Relaxed structures: GeSb2Se4

Biaxial strain was applied to a sheet of GeSb2Se4 in its plane. Positive strain is tensile. Only the atoms relaxed in the strained cells.

A sheet of GeSb2Se4, +3.6% biaxial strain in its plane, relaxed in rev-vdW-DF2 (Quantum ESPRESSO):
7
Lattice="4.1362 0 0 -2.0681 3.5821 0 0 0 23.4133" pbc="T T F"
Se 0 0 6.624
Ge 0 2.388 7.845
Se 2.068 1.194 9.998
Sb 0 0 11.542
Se 0 2.388 13.387
Sb 2.068 1.194 15.257
Se 0 0 16.771
